Relaxed structures: CsLa2CuSe4

In CsLa2CuSe4, one Se atom in 16 (next to 1 Cu) was replaced by P or Sb. All runs used one cell of 32 atoms, in which the atoms and the lattice relaxed.

CsLa2CuSe4 (Cmcm), relaxed in r2SCAN:
{"group": "Cmcm", "cell": {"a": 4.335, "b": 15.166, "c": 14.848}, "sites": [["Cs", "4c", 0, 0.1041, 0.75], ["Cu", "4c", 0, 0.1667, 0.25], ["La", "8f", 0, 0.3653, 0.5603], ["Se", "4a", 0, 0, 0], ["Se", "4c", 0, 0.4186, 0.75], ["Se", "8f", 0, 0.2588, 0.1125]]}

CsLa2CuSe4 (Cmcm), relaxed in PBEsol:
{"group": "Cmcm", "cell": {"a": 4.265, "b": 14.988, "c": 14.582}, "sites": [["Cs", "4c", 0, 0.1042, 0.75], ["Cu", "4c", 0, 0.1648, 0.25], ["La", "8f", 0, 0.3653, 0.5599], ["Se", "4a", 0, 0, 0], ["Se", "4c", 0, 0.4215, 0.75], ["Se", "8f", 0, 0.2594, 0.1136]]}

CsLa2CuSe4 (Cmcm), relaxed in PBEsol0:
{"group": "Cmcm", "cell": {"a": 4.289, "b": 14.945, "c": 14.686}, "sites": [["Cs", "4c", 0, 0.1052, 0.75], ["Cu", "4c", 0, 0.1651, 0.25], ["La", "8f", 0, 0.3654, 0.5605], ["Se", "4a", 0, 0, 0], ["Se", "4c", 0, 0.4211, 0.75], ["Se", "8f", 0, 0.2594, 0.1123]]}

CsLa2CuSe4 (Cmcm), relaxed in HSE06:
{"group": "Cmcm", "cell": {"a": 4.347, "b": 15.117, "c": 14.897}, "sites": [["Cs", "4c", 0, 0.1056, 0.75], ["Cu", "4c", 0, 0.1658, 0.25], ["La", "8f", 0, 0.3656, 0.5609], ["Se", "4a", 0, 0, 0], ["Se", "4c", 0, 0.4199, 0.75], ["Se", "8f", 0, 0.2584, 0.1109]]}

P substituting for Se (next to 1 Cu) in CsLa2CuSe4 (Cmcm), 1 in 16, relaxed in r2SCAN:
32
Lattice="-2.164 7.592 0.0281 8.6559 0 -0.0007 -4.3267 -0.0545 -14.8364" pbc="T T T"
Se 0.001 -0.049 -14.827
Se 4.33 -0.05 -14.825
La -4.326 5.498 -13.907
La 0.001 5.493 -13.947
Se -2.157 3.611 -13.145
Se 2.16 3.611 -13.144
Cs -0.005 1.522 -11.084
Cs 4.336 1.532 -11.082
Cu -2.164 5.036 -11.102
Cu 2.168 5.034 -11.1
Se -4.327 6.275 -11.072
Se 0.003 6.296 -11.116
Se -2.144 3.637 -9.088
Se 2.146 3.639 -9.087
La -0.003 5.535 -8.256
La 4.332 5.455 -8.149
Se 2.158 7.542 -7.393
Se -2.156 7.552 -7.394
La -2.202 2.035 -6.539
La 2.201 2.04 -6.535
P 4.33 3.818 -5.787
Se -0.002 3.905 -5.725
Cu 4.324 2.597 -3.868
Cs -2.183 5.989 -3.755
Se 2.166 1.261 -3.681
Se 6.49 1.271 -3.683
Cu 0.002 2.506 -3.703
Cs 2.183 5.985 -3.747
Se 4.327 3.919 -1.675
Se 0 3.941 -1.645
La 2.161 2.053 -0.861
La 6.496 2.056 -0.859

P substituting for Se (next to 1 Cu) in CsLa2CuSe4 (Cmcm), 1 in 16, relaxed in PBEsol:
32
Lattice="-2.1281 7.5081 0.026 8.5119 -0.0001 -0.0007 -4.2547 -0.0508 -14.5503" pbc="T T T"
Se 0.001 -0.045 -14.541
Se 4.257 -0.045 -14.536
La 0.001 5.436 -13.682
La -4.254 5.442 -13.644
Se -2.121 3.564 -12.876
Se 2.124 3.564 -12.874
Cs -0.005 1.51 -10.873
Cs 4.263 1.519 -10.87
Cu -2.125 5.006 -10.896
Cu 2.129 5.004 -10.895
Se -4.255 6.257 -10.857
Se 0.003 6.278 -10.902
Se -2.11 3.589 -8.928
Se 2.112 3.59 -8.927
La -0.001 5.475 -8.096
La 4.258 5.404 -8
Se -2.122 7.475 -7.251
Se 2.124 7.464 -7.251
La -2.159 2.011 -6.417
La 2.158 2.014 -6.413
P 4.256 3.79 -5.659
Se -0.001 3.875 -5.596
Cu 4.253 2.536 -3.773
Cs -2.15 5.921 -3.687
Cs 2.15 5.916 -3.678
Se 2.131 1.197 -3.613
Se 6.38 1.211 -3.614
Cu 0.003 2.456 -3.623
Se 4.255 3.885 -1.665
Se 0 3.907 -1.632
La 2.125 2.029 -0.842
La 6.387 2.032 -0.84

P substituting for Se (next to 1 Cu) in CsLa2CuSe4 (Cmcm), 1 in 16, relaxed in HSE06:
32
Lattice="-2.182 7.5678 0.0367 8.6924 -0.0103 0.0178 -4.3766 -0.0749 -14.8727" pbc="T T T"
Se -4.37 -0.062 -14.87
Se -0.03 -0.064 -14.849
La -4.38 5.472 -13.912
La -0.035 5.463 -13.946
Se -2.205 3.59 -13.182
Se 2.129 3.586 -13.176
Cs -0.042 1.521 -11.096
Cs 4.318 1.522 -11.089
Cu -2.225 5.022 -11.117
Cu 2.133 5.021 -11.12
Se -4.387 6.27 -11.08
Se -0.044 6.285 -11.128
Se -2.202 3.613 -9.07
Se 2.124 3.609 -9.083
La -0.037 5.497 -8.283
La 4.31 5.406 -8.156
Se -2.197 7.489 -7.396
Se 2.136 7.481 -7.383
La 2.186 2.005 -6.566
La -2.225 1.995 -6.545
P 4.326 3.748 -5.801
Se -0.021 3.852 -5.769
Cu 4.371 2.526 -3.819
Cs -2.187 5.945 -3.779
Cs 2.183 5.92 -3.763
Se 6.526 1.238 -3.664
Se 2.2 1.278 -3.692
Cu 0.015 2.486 -3.704
Se 0.003 3.929 -1.614
Se 4.351 3.905 -1.637
La 2.169 2.054 -0.847
La 6.524 2.05 -0.839

Sb substituting for Se (next to 1 Cu) in CsLa2CuSe4 (Cmcm), 1 in 16, spin-polarized, relaxed in r2SCAN:
32
Lattice="-2.1874 7.6432 -0.0002 8.6774 -0.0204 0.0415 -4.41 -0.0097 -14.9448" pbc="T T T"
Se -6.581 7.617 -14.94
La -4.419 5.547 -14.068
La -0.075 5.543 -14.008
Se -2.256 3.662 -13.251
Se 2.088 3.653 -13.235
Se -4.423 6.391 -11.282
Cs -0.08 1.575 -11.188
Cs 4.254 1.556 -11.163
Cu -2.266 5.058 -11.194
Cu 2.073 5.068 -11.206
Se -0.099 6.354 -11.189
Se 2.075 3.678 -9.166
Se -2.28 3.687 -9.118
La 4.224 5.614 -8.434
La -0.087 5.546 -8.348
Se -0.043 -0.003 -7.534
Se 4.264 -0.01 -7.5
La -2.186 1.972 -6.554
La 2.105 2.017 -6.628
Se -0.043 3.917 -5.781
Sb 4.319 4.115 -5.658
Se 6.541 1.173 -3.659
Se 2.194 1.328 -3.735
Cu -0.018 2.537 -3.729
Cu 4.433 2.523 -3.694
Cs -2.069 6.108 -3.614
Cs 2.066 6.1 -3.617
Se 0.008 3.908 -1.658
Se 4.364 3.917 -1.62
La 2.184 2.041 -0.875
La 6.516 2.016 -0.842
Se 2.157 7.611 0.013

Sb substituting for Se (next to 1 Cu) in CsLa2CuSe4 (Cmcm), 1 in 16, spin-polarized, relaxed in PBEsol:
32
Lattice="-2.1341 7.5565 0.0105 8.5237 -0.0036 0.0041 -4.2689 -0.0209 -14.6383" pbc="T T T"
Se 2.123 7.512 -14.62
La -4.272 5.472 -13.787
La -0.007 5.478 -13.75
Se -2.142 3.604 -12.971
Se 2.122 3.602 -12.972
Cs 4.245 1.548 -10.958
Cs -0.001 1.555 -10.964
Cu -2.145 5.035 -10.985
Cu 2.123 5.038 -10.991
Se -0.012 6.321 -10.973
Se -4.27 6.353 -11.045
Se -2.151 3.637 -8.979
Se 2.127 3.639 -8.989
La 4.245 5.56 -8.267
La -0.007 5.494 -8.17
Se 0.012 0.005 -7.385
Se 4.237 0.01 -7.381
La -2.116 1.974 -6.459
La 2.107 1.994 -6.476
Se -0.013 3.905 -5.635
Sb 4.268 4.081 -5.558
Cu -0.016 2.483 -3.66
Se 2.123 1.229 -3.648
Se 6.408 1.163 -3.637
Cu 4.286 2.445 -3.631
Cs -2.046 6.029 -3.55
Cs 2.046 6.031 -3.555
Se -0.002 3.873 -1.642
Se 4.267 3.889 -1.64
La 2.136 2.015 -0.851
La 6.39 2.005 -0.857
Se 2.128 7.531 0.01

Sb substituting for Se (next to 1 Cu) in CsLa2CuSe4 (Cmcm), 1 in 16, spin-polarized, relaxed in HSE06:
32
Lattice="-2.1946 7.6184 -0.0019 8.6976 -0.0228 0.0468 -4.4291 -0.0076 -14.9997" pbc="T T T"
La -4.438 5.532 -14.115
La -0.085 5.524 -14.05
Se 2.084 3.644 -13.304
Se -2.273 3.654 -13.325
Se -4.444 6.397 -11.331
Cs -0.09 1.595 -11.227
Cs 4.253 1.573 -11.201
Cu -2.283 5.053 -11.234
Cu 2.07 5.066 -11.247
Se -0.112 6.35 -11.228
Se 2.071 3.672 -9.172
Se -2.308 3.682 -9.11
La 4.215 5.606 -8.483
La -0.102 5.527 -8.39
Se -0.053 0.004 -7.565
Se 4.266 -0.014 -7.522
La -2.191 1.95 -6.56
La 2.107 2.003 -6.64
Se -0.049 3.896 -5.833
Sb 4.333 4.116 -5.682
Se 2.204 1.304 -3.754
Se 6.558 1.143 -3.668
Cu -0.016 2.518 -3.744
Cu 4.458 2.506 -3.705
Cs -2.078 6.067 -3.609
Cs 2.076 6.063 -3.617
Se 0.009 3.889 -1.642
Se 4.375 3.895 -1.598
La 2.192 2.028 -0.894
La 6.53 2.002 -0.854
Se -2.178 7.599 -0.001
Se 2.161 7.582 0.007
